Relaxed structures: Sr4Nb2O9

In Sr4Nb2O9, every Sr atom was replaced by Ca or Pb. Each began in the structure of Sr4Nb2O9, and the atoms and the lattice relaxed within its symmetry.

Ca4Nb2O9 (P-3m1), held on the lattice of Sr4Nb2O9, relaxed in r2SCAN (VASP):
{"group": "P-3m1", "cell": {"a": 5.783, "c": 7.963}, "sites": [["Ca", "1a", 0, 0, 0], ["Ca", "1b", 0, 0, 0.5], ["Ca", "2d", "1/3", "2/3", 0.785], ["Nb", "2d", "1/3", "2/3", 0.1825], ["O", "3e", 0, 0.5, 0], ["O", "6i", 0.167, 0.3339, 0.2884]]}

Ca4Nb2O9 (P-3m1), held on the lattice of Sr4Nb2O9, relaxed in PBE (Quantum ESPRESSO):
{"group": "P-3m1", "cell": {"a": 5.823, "c": 8.033}, "sites": [["Ca", "1a", 0, 0, 0], ["Ca", "1b", 0, 0, 0.5], ["Ca", "2d", "1/3", "2/3", 0.7924], ["Nb", "2d", "1/3", "2/3", 0.1854], ["O", "3e", 0, 0.5, 0], ["O", "6i", 0.1673, 0.3345, 0.2895]]}
